Relaxed structures from a DFT study of As on Si's site in SiO2 (P3221)

They can include metastable forms and reference structures, such as a clean host or a free molecule. Learned potentials proposed many of the starting structures, and made any amorphous part.

A periodic cell (AsO48Si23, charge +1), relaxed in r2SCAN:
72
Lattice="-4.9196 -8.521 0 -9.8392 0 0 0 0 -10.8317" pbc="T T T"
O -11.998 -6.022 -10.198
O -7.053 -6.016 -10.207
O -9.53 -1.768 -10.205
O -4.604 -1.748 -10.198
O -9.509 -6.747 -9.673
O -2.141 -2.5 -9.657
O -4.594 -6.77 -9.641
O -7.051 -2.474 -9.639
Si -10.962 -6.478 -9.063
Si -8.539 -2.324 -9.073
Si -6.071 -6.525 -9.029
Si -3.607 -2.256 -9.031
O -11.453 -7.96 -8.465
O -6.594 -7.909 -8.387
O -9.069 -3.671 -8.384
O -4.141 -3.642 -8.398
O -6.014 -5.404 -7.859
O -3.557 -1.146 -7.856
O -10.939 -5.438 -7.836
O -8.544 -1.194 -7.831
As -12.449 -8.519 -7.221
Si -10.004 -4.273 -7.2
Si -5.084 -4.247 -7.242
Si -2.615 0 -7.222
O -8.476 -7.373 -6.589
O -13.463 -7.319 -6.617
O -10.936 -3.116 -6.584
O -6.021 -3.081 -6.609
O -4.151 -4.846 -6.055
O -1.678 -0.613 -6.053
O -9.063 -4.878 -6.042
O -6.541 -0.562 -5.972
Si -8.527 -6.265 -5.412
Si -3.62 -6.195 -5.37
Si -6.045 -2.044 -5.38
Si -1.153 -1.996 -5.414
O -11.97 -6.048 -4.804
O -7.061 -6.023 -4.785
O -9.515 -1.754 -4.802
O -4.591 -1.778 -4.771
O -9.524 -6.775 -4.246
O -4.609 -6.754 -4.239
O -7.078 -2.503 -4.244
O -2.134 -2.507 -4.235
Si -10.98 -6.537 -3.603
Si -6.083 -6.526 -3.602
Si -8.548 -2.265 -3.607
Si -3.592 -2.276 -3.589
O -11.53 -7.918 -2.982
O -6.597 -7.92 -2.981
O -9.074 -3.652 -2.987
O -4.14 -3.663 -2.974
O -10.935 -5.416 -2.442
O -6.018 -5.41 -2.436
O -8.477 -1.151 -2.441
O -3.548 -1.157 -2.428
Si -10.003 -4.26 -1.811
Si -5.083 -4.261 -1.799
Si -7.544 0 -1.806
Si -2.613 0.001 -1.806
O -13.396 -7.367 -1.173
O -8.467 -7.36 -1.187
O -10.938 -3.109 -1.177
O -6.015 -3.103 -1.17
O -9.063 -4.858 -0.634
O -4.157 -4.869 -0.622
O -6.614 -0.604 -0.627
O -1.682 -0.601 -0.628
Si -3.628 -6.257 -0.003
Si -8.511 -6.245 -0.023
Si -6.061 -1.984 -0.008
Si -1.165 -1.994 -0.009

A periodic cell (AsO48Si23, charge -1), relaxed in r2SCAN:
72
Lattice="-4.9196 -8.521 0 -9.8392 0 0 0 0 -10.8317" pbc="T T T"
Si -3.631 -6.207 -10.814
Si -10.936 -1.97 -10.789
Si -8.62 -6.349 -10.736
O -4.72 -1.827 -10.157
O -12.051 -6.022 -10.087
O -7.251 -6.009 -9.965
O -9.535 -1.77 -10.025
O -7.165 -2.81 -9.901
O -2.208 -2.499 -9.751
O -9.696 -7.023 -9.737
O -4.732 -6.599 -9.712
Si -11.125 -6.774 -8.973
Si -8.518 -2.601 -9.039
Si -3.631 -2.25 -9.046
Si -6.102 -6.388 -8.906
O -9.233 -4.018 -8.659
O -11.799 -8.166 -8.504
O -4.043 -3.62 -8.307
O -6.499 -7.797 -8.241
O -3.51 -1.062 -7.96
O -5.988 -5.244 -7.763
O -10.838 -5.768 -7.738
O -8.201 -1.919 -7.66
Si -9.985 -4.482 -7.302
As -8.13 -0.032 -7.194
Si -2.554 -0.018 -7.2
Si -5.06 -4.071 -7.125
O -13.161 -6.633 -6.802
O -10.91 -3.308 -6.659
O -5.922 -2.799 -6.668
O -8.417 -7.482 -6.443
O -1.589 -0.763 -6.154
O -8.949 -4.92 -6.131
O -6.823 -0.387 -5.924
O -4.28 -4.521 -5.777
Si -10.986 -2.168 -5.51
Si -8.516 -6.276 -5.378
Si -3.577 -5.946 -5.411
Si -6.153 -1.776 -5.438
O -9.581 -1.962 -4.76
O -7.078 -6.016 -4.707
O -4.7 -1.543 -4.717
O -12.027 -5.765 -4.604
O -4.576 -6.751 -4.381
O -2.248 -2.544 -4.4
O -7.069 -2.495 -4.293
O -9.578 -6.682 -4.233
Si -3.643 -2.193 -3.68
Si -5.99 -6.54 -3.64
Si -11.021 -6.435 -3.554
Si -8.511 -2.308 -3.609
O -4.121 -3.597 -3.05
O -6.49 -7.923 -2.974
O -11.544 -7.828 -2.924
O -8.92 -3.684 -2.86
O -5.882 -5.45 -2.453
O -8.495 -1.103 -2.519
O -3.425 -1.146 -2.456
O -10.897 -5.371 -2.347
Si -4.994 -4.242 -1.871
Si -12.492 -8.506 -1.804
Si -7.432 -8.512 -1.798
Si -9.922 -4.26 -1.727
O -5.955 -3.095 -1.297
O -10.808 -3.046 -1.153
O -13.414 -7.373 -1.113
O -8.36 -7.368 -1.144
O -4.038 -4.812 -0.697
O -6.669 -0.679 -0.656
O -1.58 -0.576 -0.613
O -9.098 -4.943 -0.532
Si -6.135 -2.08 -0.056

A periodic cell (AsO48Si23, atomic moments summing to 0.8 μB), relaxed in r2SCAN:
72
Lattice="-4.9196 -8.521 0 -9.8392 0 0 0 0 -10.8317" pbc="T T T"
Si -3.643 -6.264 -10.799
Si -6.103 -1.996 -10.804
O -9.533 -1.975 -10.454
O -12.021 -6.046 -10.156
O -7.119 -5.97 -10.191
O -4.643 -1.752 -10.166
O -9.555 -6.76 -9.662
O -2.169 -2.515 -9.709
O -4.662 -6.731 -9.641
O -7.11 -2.473 -9.619
Si -8.648 -2.312 -9.152
Si -11.015 -6.566 -9.004
Si -6.122 -6.468 -9.013
Si -3.614 -2.265 -9.028
O -11.497 -8.007 -8.43
O -6.63 -7.853 -8.372
O -9.111 -3.678 -8.419
O -4.14 -3.641 -8.374
O -8.908 -1.024 -8.175
O -6.071 -5.328 -7.862
O -3.509 -1.161 -7.855
O -10.951 -5.47 -7.817
Si -10.012 -4.298 -7.223
Si -5.095 -4.221 -7.206
As -7.563 -0.244 -7.18
Si -2.59 -0.011 -7.203
O -13.422 -7.389 -6.644
O -10.944 -3.157 -6.563
O -5.976 -3.024 -6.551
O -8.462 -7.414 -6.542
O -9.044 -4.895 -6.074
O -4.167 -4.903 -6.064
O -1.635 -0.637 -6.053
O -6.342 -0.44 -5.773
Si -13.449 -6.285 -5.444
Si -8.519 -6.269 -5.409
Si -10.928 -2.015 -5.418
Si -5.952 -1.963 -5.319
O -9.417 -1.804 -4.872
O -11.982 -6.063 -4.823
O -7.054 -6.008 -4.784
O -4.451 -1.865 -4.764
O -4.598 -6.79 -4.266
O -9.51 -6.758 -4.231
O -6.981 -2.497 -4.179
O -2.007 -2.479 -4.165
Si -10.991 -6.545 -3.637
Si -6.05 -6.509 -3.618
Si -8.481 -2.261 -3.623
Si -3.487 -2.288 -3.546
O -6.591 -7.878 -2.962
O -9.048 -3.621 -2.965
O -11.511 -7.899 -2.938
O -4.043 -3.65 -2.893
O -10.95 -5.399 -2.505
O -5.964 -5.379 -2.467
O -8.493 -1.109 -2.492
O -3.529 -1.126 -2.426
Si -10.046 -4.243 -1.85
Si -12.477 -8.511 -1.799
Si -7.535 -8.478 -1.798
Si -5.047 -4.246 -1.776
O -11.086 -3.131 -1.298
O -8.477 -7.328 -1.178
O -13.417 -7.373 -1.145
O -6.011 -3.116 -1.14
O -9.157 -4.851 -0.637
O -4.152 -4.869 -0.588
O -6.645 -0.629 -0.628
O -1.695 -0.595 -0.63
Si -1.225 -2.043 -0.102
Si -8.579 -6.22 -0.001

A periodic cell (AsO48Si23, atomic moments summing to 0.8 μB), relaxed in r2SCAN:
72
Lattice="-4.9196 -8.521 0 -9.8392 0 0 0 0 -10.8317" pbc="T T T"
Si -8.57 -6.299 -10.784
Si -3.627 -6.226 -10.82
Si -10.969 -1.97 -10.808
O -4.678 -1.8 -10.178
O -12.018 -6.04 -10.14
O -7.157 -5.997 -10.075
O -9.54 -1.756 -10.083
O -7.122 -2.703 -9.792
O -9.602 -6.917 -9.697
O -4.662 -6.66 -9.663
O -2.185 -2.509 -9.715
Si -8.541 -2.522 -9.061
Si -11.048 -6.676 -9.013
Si -6.087 -6.432 -8.952
Si -3.625 -2.255 -9.043
O -9.183 -3.924 -8.571
O -11.643 -8.116 -8.494
O -6.536 -7.835 -8.302
O -4.09 -3.629 -8.339
O -3.527 -1.097 -7.921
O -10.91 -5.657 -7.767
O -6.003 -5.302 -7.79
O -8.319 -1.724 -7.67
Si -10.007 -4.419 -7.262
Si -5.083 -4.127 -7.165
As -7.856 -0.019 -7.207
Si -2.576 -0.012 -7.21
O -13.272 -6.838 -6.758
O -10.923 -3.242 -6.633
O -5.985 -2.894 -6.646
O -8.441 -7.446 -6.494
O -8.999 -4.911 -6.097
O -1.612 -0.71 -6.122
O -4.241 -4.619 -5.866
O -6.693 -0.424 -5.94
Si -10.989 -2.11 -5.473
Si -8.526 -6.277 -5.383
Si -3.611 -6.024 -5.369
Si -6.103 -1.863 -5.409
O -9.553 -1.884 -4.783
O -7.079 -6.019 -4.726
O -12.015 -5.858 -4.667
O -4.648 -1.626 -4.742
O -4.598 -6.764 -4.317
O -7.069 -2.476 -4.268
O -2.202 -2.538 -4.33
O -9.567 -6.718 -4.231
Si -11.011 -6.469 -3.56
Si -6.038 -6.549 -3.613
Si -8.528 -2.291 -3.606
Si -3.625 -2.235 -3.639
O -6.548 -7.943 -2.984
O -4.148 -3.636 -3.035
O -11.546 -7.858 -2.937
O -8.973 -3.678 -2.91
O -8.502 -1.12 -2.488
O -5.935 -5.46 -2.427
O -10.917 -5.38 -2.373
O -3.477 -1.173 -2.423
Si -12.492 -8.514 -1.799
Si -9.954 -4.251 -1.756
Si -5.034 -4.26 -1.843
Si -2.563 0.001 -1.796
O -5.989 -3.11 -1.25
O -8.407 -7.352 -1.174
O -10.848 -3.047 -1.171
O -13.42 -7.375 -1.129
O -4.078 -4.831 -0.668
O -9.092 -4.898 -0.558
O -6.662 -0.66 -0.64
O -1.633 -0.572 -0.602
Si -6.111 -2.052 -0.039

A periodic cell (AsO48Si23, charge -1), relaxed in r2SCAN:
72
Lattice="-4.9196 -8.521 0 -9.8392 0 0 0 0 -10.8317" pbc="T T T"
Si -1.133 -1.893 -10.767
Si -13.32 -6.285 -10.601
O -11.937 -5.276 -10.44
O -7.186 -5.919 -10.151
O -4.592 -1.863 -10.222
O -9.5 -1.675 -10.152
O -9.673 -6.704 -9.804
O -7.065 -2.542 -9.699
O -4.728 -6.649 -9.582
O -2.11 -2.39 -9.578
O -12.28 -7.332 -9.393
Si -11.142 -6.184 -9.351
Si -6.17 -6.408 -8.989
Si -3.613 -2.271 -9.008
Si -8.488 -2.223 -9.006
O -9.094 -3.594 -8.39
O -6.749 -7.773 -8.332
O -4.105 -3.644 -8.322
O -10.929 -5.418 -7.923
O -3.642 -1.115 -7.873
O -6.13 -5.272 -7.826
O -8.322 -1.163 -7.807
As -12.071 -8.424 -7.315
Si -7.625 -8.507 -7.2
Si -10.014 -4.267 -7.247
Si -5.106 -4.208 -7.178
O -13.342 -7.343 -6.686
O -10.953 -3.151 -6.554
O -8.616 -7.458 -6.478
O -5.966 -2.998 -6.543
O -9.062 -4.902 -6.104
O -1.731 -0.646 -6.089
O -4.211 -4.893 -6.02
O -6.759 -0.6 -5.672
Si -13.45 -6.294 -5.469
Si -8.574 -6.262 -5.392
Si -1.172 -2.002 -5.413
Si -6.116 -2.007 -5.265
O -7.069 -6.098 -4.841
O -12.004 -6.018 -4.803
O -9.553 -1.736 -4.784
O -4.653 -1.812 -4.607
O -4.607 -6.853 -4.316
O -9.54 -6.626 -4.154
O -7.118 -2.657 -4.17
O -2.159 -2.495 -4.229
Si -6.057 -6.578 -3.67
Si -11.039 -6.445 -3.579
Si -8.567 -2.232 -3.597
Si -3.59 -2.312 -3.504
O -6.586 -7.952 -2.999
O -9.176 -3.576 -2.966
O -11.501 -7.825 -2.907
O -4.042 -3.712 -2.857
O -6.003 -5.431 -2.55
O -11.061 -5.281 -2.46
O -8.459 -1.074 -2.47
O -3.495 -1.179 -2.35
Si -12.422 -8.495 -1.758
Si -7.506 -8.495 -1.784
Si -5.061 -4.372 -1.768
Si -10.103 -4.174 -1.793
O -8.434 -7.303 -1.219
O -6.026 -3.199 -1.201
O -10.947 -2.97 -1.138
O -13.282 -7.378 -1.01
O -9.117 -4.816 -0.689
O -6.515 -0.702 -0.713
O -4.299 -5.042 -0.567
O -1.668 -0.502 -0.562
Si -8.583 -6.194 -0.052
Si -6.054 -2.082 -0.044

A periodic cell (AsO48Si23, charge -1), relaxed in r2SCAN:
72
Lattice="-4.9196 -8.521 0 -9.8392 0 0 0 0 -10.8317" pbc="T T T"
Si -10.929 -1.948 -10.762
O -11.95 -5.677 -10.389
O -7.07 -6.028 -10.163
O -4.587 -1.817 -10.24
O -9.482 -1.688 -10.106
O -9.573 -6.771 -9.764
O -7.041 -2.543 -9.681
O -4.579 -6.648 -9.642
O -2.117 -2.433 -9.614
Si -11.08 -6.453 -9.244
O -11.946 -7.76 -9.004
Si -6.035 -6.465 -8.997
Si -8.457 -2.231 -8.959
Si -3.604 -2.239 -9.028
O -9.06 -3.637 -8.407
O -6.548 -7.847 -8.333
O -4.124 -3.597 -8.341
O -10.901 -5.473 -7.945
O -3.559 -1.077 -7.908
O -6.021 -5.325 -7.846
O -8.294 -1.206 -7.738
Si -10.001 -4.31 -7.28
As -11.982 -8.511 -7.204
Si -5.069 -4.204 -7.173
Si -2.582 0.001 -7.215
O -13.252 -7.334 -6.674
O -10.961 -3.191 -6.613
O -8.468 -7.424 -6.537
O -5.976 -3.04 -6.515
O -9.067 -4.915 -6.101
O -1.661 -0.685 -6.077
O -4.133 -4.876 -6.041
Si -13.394 -6.285 -5.469
Si -8.533 -6.266 -5.414
Si -10.97 -2.074 -5.44
O -7.022 -0.773 -5.408
Si -6.157 -2.087 -5.196
O -7.049 -6.057 -4.823
O -9.508 -1.899 -4.805
O -11.974 -5.993 -4.749
O -4.649 -1.781 -4.666
O -4.586 -6.804 -4.319
O -2.15 -2.54 -4.271
O -9.512 -6.702 -4.205
O -7.037 -2.889 -4.078
Si -6.039 -6.567 -3.67
Si -10.986 -6.487 -3.576
Si -8.498 -2.336 -3.618
Si -3.583 -2.297 -3.581
O -6.551 -7.955 -3.018
O -4.111 -3.687 -2.964
O -11.466 -7.86 -2.905
O -9.144 -3.642 -2.935
O -6.01 -5.452 -2.503
O -8.419 -1.137 -2.524
O -10.97 -5.377 -2.4
O -3.455 -1.203 -2.393
Si -10.02 -4.253 -1.75
Si -5.113 -4.287 -1.849
Si -7.513 -0.006 -1.808
Si -2.537 -0.015 -1.809
O -8.384 -7.367 -1.203
O -6.046 -3.143 -1.207
O -13.357 -7.398 -1.11
O -10.895 -3.089 -1.068
O -9.015 -4.876 -0.652
O -4.23 -4.889 -0.665
O -6.568 -0.669 -0.688
O -1.596 -0.575 -0.618
Si -8.504 -6.266 -0.022
Si -3.583 -6.207 -0.007
Si -6.064 -2.038 -0.027

A periodic cell (AsO108Si53, charge +1), relaxed in r2SCAN:
162
Lattice="7.3794 -4.2605 -10.8317 0 8.521 -10.8317 7.3794 4.2605 10.8317" pbc="T T T"
O 8.683 5.457 -17.449
O 5.714 3.648 -16.889
Si 6.229 2.261 -16.25
O 7.704 2.504 -15.631
O 7.69 6.024 -15.074
Si 8.672 1.993 -14.439
Si 11.164 6.244 -14.439
Si 6.216 6.259 -14.432
O 8.147 0.612 -13.806
O 5.699 4.875 -13.797
O 10.62 4.863 -13.814
O 8.747 3.116 -13.284
O 6.29 7.376 -13.27
O 11.205 7.374 -13.289
Si 7.208 -0.001 -12.637
Si 4.761 4.259 -12.63
Si 9.684 4.261 -12.638
O 6.28 1.152 -12
O 3.825 5.409 -11.986
O 8.755 5.417 -12.01
O 8.144 -0.614 -11.466
O 10.618 3.647 -11.473
O 5.697 3.652 -11.462
O 3.236 7.918 -11.459
O 8.167 7.914 -11.474
O 13.077 7.907 -11.476
Si 8.671 -1.995 -10.835
Si 6.225 2.266 -10.829
Si 3.783 6.538 -10.835
Si 8.698 6.531 -10.838
Si 13.596 6.523 -10.842
O 7.692 2.498 -10.203
O 5.238 6.777 -10.193
O 10.162 6.762 -10.204
O 5.232 1.767 -9.655
O 10.151 1.752 -9.669
O 7.7 6.027 -9.668
O 12.618 6.021 -9.661
O 7.704 -2.507 -9.642
O 2.79 6.061 -9.633
Si 1.301 6.2 -9.07
Si 6.229 -2.262 -9.023
Si 3.766 1.999 -9.023
Si 8.69 1.998 -9.034
Si 6.241 6.264 -9.03
Si 11.151 6.256 -9.029
O 3.297 9.087 -8.46
O 8.163 0.613 -8.393
O 5.701 4.883 -8.394
O 10.625 4.87 -8.396
O 8.166 9.134 -8.392
O 13.095 9.133 -8.382
O 6.298 -1.148 -7.852
O 3.821 3.128 -7.862
O 8.751 3.113 -7.865
O 6.29 7.377 -7.857
O 11.218 7.372 -7.86
O 1.302 7.329 -7.824
Si 7.215 0.021 -7.229
Si 4.765 4.268 -7.233
Si 9.688 4.26 -7.229
As 2.312 8.522 -7.219
Si 7.235 8.521 -7.222
Si 12.149 8.521 -7.221
O 11.2 1.134 -6.582
O 6.286 1.169 -6.589
O 3.825 5.444 -6.612
O 8.755 5.411 -6.591
O 13.678 5.409 -6.591
O 6.289 9.666 -6.587
O 11.218 9.67 -6.582
O 8.16 -0.589 -6.053
O 10.621 3.643 -6.061
O 3.244 -0.61 -6.046
O 0.781 3.647 -6.048
O 5.68 3.668 -6.045
O 8.163 7.907 -6.05
O 3.293 7.955 -5.976
Si 3.771 -1.996 -5.414
Si 8.68 -1.937 -5.37
Si 1.31 2.261 -5.409
Si 6.221 2.281 -5.414
Si 11.145 2.261 -5.419
Si 3.796 6.473 -5.381
Si 8.701 6.523 -5.42
O 5.238 -1.761 -4.782
O 10.17 -1.8 -4.808
O 2.771 2.507 -4.773
O 7.686 2.512 -4.781
O 12.61 2.494 -4.788
O 5.245 6.746 -4.769
O 10.164 6.759 -4.785
O 10.146 1.758 -4.253
O 2.759 6.015 -4.251
O 5.229 1.768 -4.246
O 7.707 6.016 -4.247
O 12.622 6.021 -4.243
O 5.239 10.265 -4.25
O 10.161 10.279 -4.24
Si 3.768 1.997 -3.607
Si 8.685 2.002 -3.615
Si 13.605 1.994 -3.614
Si 6.254 6.244 -3.596
Si 11.154 6.255 -3.61
Si 8.697 10.511 -3.606
O 3.24 0.613 -2.969
O 8.161 0.608 -2.989
O 13.079 0.607 -2.981
O 5.706 4.862 -2.976
O 10.624 4.871 -2.974
O 8.168 9.127 -2.968
O 3.831 3.11 -2.434
O 8.751 3.11 -2.44
O 13.659 3.108 -2.443
O 6.301 7.364 -2.436
O 11.211 7.373 -2.442
O 8.753 11.626 -2.435
Si 2.303 0 -1.805
Si 7.233 0.004 -1.81
Si 12.142 0.002 -1.813
Si 4.767 4.26 -1.805
Si 9.688 4.26 -1.805
Si 7.232 8.517 -1.801
O 1.367 1.145 -1.16
O 6.301 1.158 -1.176
O 11.213 1.151 -1.171
O 3.831 5.411 -1.176
O 8.751 5.411 -1.17
O 6.291 9.667 -1.173
O 10.623 3.649 -0.635
O 5.704 3.658 -0.632
O 8.158 7.912 -0.62
Si 6.254 2.276 -0.014
Si 11.155 2.266 -0.001
Si 3.768 6.523 -0.004
Si 8.685 6.519 0.005
O 2.758 2.501 0.641
O 7.707 2.503 0.636
O 12.624 2.498 0.632
O 5.23 6.753 0.635
O 10.146 6.763 0.642
O 7.689 11.018 0.633
O 5.245 1.772 1.158
O 10.165 1.76 1.174
O 7.686 6.009 1.171
Si 3.796 2.047 1.771
Si 8.702 1.997 1.808
Si 6.222 6.241 1.803
O 5.682 4.854 2.435
O 8.163 9.112 2.445
O 10.624 4.878 2.451
O 3.824 3.079 3
O 8.756 3.111 2.978
O 6.285 7.355 2.977
Si 4.765 4.254 3.622
Si 9.689 4.261 3.617
Si 7.216 8.501 3.619
O 8.752 5.409 4.253
O 5.698 3.638 4.783
Si 6.24 2.257 5.418
O 7.7 2.491 6.055
O 7.692 6.021 6.59

A periodic cell (AsO108Si53, charge -1), relaxed in r2SCAN:
162
Lattice="7.3794 -4.2605 -10.8317 0 8.521 -10.8317 7.3794 4.2605 10.8317" pbc="T T T"
O 8.883 5.447 -17.509
O 5.721 3.639 -16.882
Si 6.249 2.244 -16.258
O 7.703 2.404 -15.609
O 7.699 5.966 -15.148
Si 6.263 6.231 -14.475
Si 8.694 1.909 -14.43
Si 11.15 6.27 -14.409
O 7.991 0.613 -13.778
O 5.722 4.858 -13.816
O 10.666 4.905 -13.719
O 8.802 3.079 -13.312
O 6.34 7.348 -13.307
O 11.213 7.393 -13.244
Si 7.056 0.007 -12.633
Si 9.688 4.238 -12.633
Si 4.778 4.263 -12.648
O 6.128 1.151 -11.972
O 3.833 5.406 -12.027
O 8.721 5.364 -11.985
O 7.991 -0.6 -11.486
O 5.696 3.668 -11.454
O 3.28 7.891 -11.544
O 8.166 7.882 -11.472
O 13.104 7.933 -11.452
O 10.602 3.639 -11.441
Si 3.77 6.527 -10.859
Si 8.693 -1.899 -10.841
Si 6.186 2.274 -10.81
Si 11.144 2.261 -10.815
Si 8.679 6.494 -10.829
O 7.679 2.456 -10.225
O 5.239 6.747 -10.223
O 10.142 6.744 -10.194
O 7.708 -2.395 -9.657
O 2.776 6.017 -9.7
O 12.615 6.036 -9.659
O 5.224 1.828 -9.59
O 10.148 1.768 -9.642
O 7.682 6.008 -9.649
Si 6.255 -2.23 -9.007
Si 8.673 1.991 -9.034
Si 3.753 2.053 -8.972
Si 1.363 6.318 -8.969
Si 6.213 6.265 -9.028
Si 11.154 6.269 -9.025
O 8.157 0.622 -8.365
O 10.619 4.891 -8.38
O 8.171 9.154 -8.366
O 13.107 9.159 -8.379
O 5.665 4.913 -8.346
O 8.716 3.14 -7.893
O 6.289 7.404 -7.886
O 11.226 7.396 -7.868
O 6.271 -1.124 -7.825
O 3.788 3.178 -7.813
O 1.516 7.346 -7.752
Si 7.236 0 -7.188
Si 4.727 4.325 -7.164
Si 9.669 4.262 -7.235
As 2.776 8.532 -7.211
Si 7.222 8.53 -7.217
Si 12.176 8.53 -7.217
O 11.167 1.103 -6.624
O 6.309 1.165 -6.559
O 8.744 5.401 -6.568
O 13.646 5.403 -6.612
O 6.288 9.661 -6.559
O 11.225 9.665 -6.57
O 3.816 5.478 -6.507
O 3.234 -0.615 -6.05
O 10.603 3.613 -6.088
O 0.776 3.662 -6.062
O 8.153 7.9 -6.057
O 8.169 -0.626 -6.032
O 5.682 3.67 -6.031
Si 8.737 -2.042 -5.462
Si 11.128 2.224 -5.461
Si 3.77 -1.994 -5.409
Si 1.292 2.289 -5.4
Si 6.224 2.287 -5.402
Si 8.675 6.523 -5.407
O 2.789 7.751 -5.41
Si 3.64 6.435 -5.188
O 5.231 -1.763 -4.773
O 12.598 2.448 -4.84
O 2.766 2.508 -4.79
O 7.684 2.525 -4.757
O 10.136 6.762 -4.771
O 10.153 -1.746 -4.735
O 5.158 6.738 -4.68
O 10.144 1.754 -4.269
O 12.598 6.012 -4.275
O 5.226 1.773 -4.244
O 7.669 6.04 -4.242
O 5.238 10.31 -4.217
O 10.137 10.306 -4.243
O 2.776 5.626 -4.058
Si 3.76 2.015 -3.615
Si 8.694 1.999 -3.61
Si 13.564 2.002 -3.624
Si 6.219 6.269 -3.572
Si 11.152 6.256 -3.619
Si 8.674 10.556 -3.607
O 3.219 0.632 -2.996
O 8.188 0.611 -2.971
O 13.079 0.605 -2.98
O 10.624 4.872 -2.977
O 8.159 9.168 -2.968
O 5.731 4.872 -2.94
O 13.508 3.123 -2.461
O 11.226 7.37 -2.451
O 3.831 3.119 -2.444
O 8.774 3.108 -2.435
O 6.314 7.389 -2.406
O 8.72 11.684 -2.449
Si 2.304 0.033 -1.804
Si 7.248 -0.018 -1.818
Si 12.16 0.01 -1.787
Si 4.764 4.263 -1.8
Si 9.699 4.265 -1.8
Si 7.248 8.547 -1.784
O 6.316 1.136 -1.189
O 8.773 5.421 -1.163
O 1.415 1.193 -1.13
O 11.232 1.165 -1.15
O 3.842 5.41 -1.149
O 6.345 9.704 -1.123
O 5.737 3.655 -0.666
O 10.626 3.66 -0.624
O 8.193 7.921 -0.633
Si 6.222 2.26 -0.029
Si 11.158 2.279 0.018
Si 8.698 6.534 0.008
Si 6.268 10.824 0.043
O 2.779 2.896 0.45
O 7.673 2.485 0.642
O 5.228 6.772 0.646
O 12.605 2.523 0.672
O 10.148 6.779 0.665
O 7.702 11.093 0.718
O 5.161 1.795 1.083
O 10.144 1.773 1.172
O 7.687 6.013 1.158
Si 3.643 2.097 1.587
O 2.796 0.779 1.819
Si 8.682 2.011 1.808
Si 6.227 6.252 1.804
O 5.681 4.869 2.426
O 8.17 9.164 2.433
O 10.61 4.926 2.49
O 3.812 3.064 2.9
O 8.746 3.141 2.963
O 6.313 7.371 2.964
Si 4.724 4.215 3.558
Si 9.67 4.279 3.633
Si 7.236 8.54 3.589
O 8.717 5.403 4.288
O 5.661 3.627 4.742
Si 6.212 2.273 5.421
O 7.68 2.527 6.044
O 7.676 6.079 6.619
